Relaxed structures: LiCl2

One point defect at a time was put into LiCl2: Cl-on-Li antisite; Cl vacancy (1-fold site). The perfect cell has 24 atoms. Its lattice was held, and the atoms relaxed.

A neutral Cl-on-Li antisite in LiCl2 (P-1), 24-atom cell, relaxed in PBEsol:
24
Lattice="8.1205 -0.0162 0.0704 -4.0549 -7.2507 0.1762 4.1137 1.2177 -9.2062" pbc="T T T"
Cl 4.137 0.522 -8.369
Cl 2.148 -2.887 -8.308
Cl 6.054 -2.865 -8.333
Cl 8.163 0.502 -8.194
Cl -0.037 -4.32 -5.889
Cl 5.844 -4.242 -5.866
Li 2.186 -1.812 -5.852
Cl 4.136 -0.627 -5.876
Cl 2.232 -4.251 -5.792
Li 6.06 -1.836 -5.822
Cl 8.175 -0.883 -5.708
Li 4.045 -5.872 -5.636
Li 4.118 -0.485 -3.45
Cl 2.141 -1.803 -3.285
Cl 4.083 -5.491 -3.203
Cl 6.063 -1.87 -3.232
Li 8.152 -0.703 -3.177
Li 2.064 -4.233 -2.999
Li 6.109 -4.282 -2.891
Cl 0.033 -5.423 -2.805
Cl 2.103 -2.986 -0.853
Cl 6.058 -3.026 -0.765
Cl 4.078 -6.905 -0.676
Cl 0.007 -6.812 -0.535

A neutral Cl vacancy (1-fold site) in LiCl2 (P-1), 24-atom cell, spin-polarized, relaxed in PBEsol:
23
Lattice="8.1205 -0.0162 0.0704 -4.0549 -7.2507 0.1762 4.1137 1.2177 -9.2062" pbc="T T T"
Cl 4.108 0.727 -8.353
Cl 2.116 -2.981 -8.289
Cl 6.113 -2.987 -8.251
Cl 8.183 0.642 -7.987
Li 2.11 -1.907 -5.852
Cl 4.101 -0.644 -5.899
Li 4.104 -5.464 -5.761
Cl 2.06 -4.258 -5.751
Li 6.087 -1.913 -5.815
Cl 8.162 -0.766 -5.808
Cl 6.15 -4.263 -5.713
Li 0.04 -5.473 -5.598
Li 4.077 -0.522 -3.449
Cl 2.043 -1.734 -3.257
Cl 4.078 -5.401 -3.16
Li 2.024 -4.182 -3.208
Li 6.137 -4.19 -3.171
Cl 6.104 -1.74 -3.222
Cl 0.017 -5.441 -3.115
Li 8.135 -0.53 -3.052
Cl 2.025 -3.091 -0.771
Cl 6.106 -3.1 -0.738
Cl 4.063 -6.659 -0.635
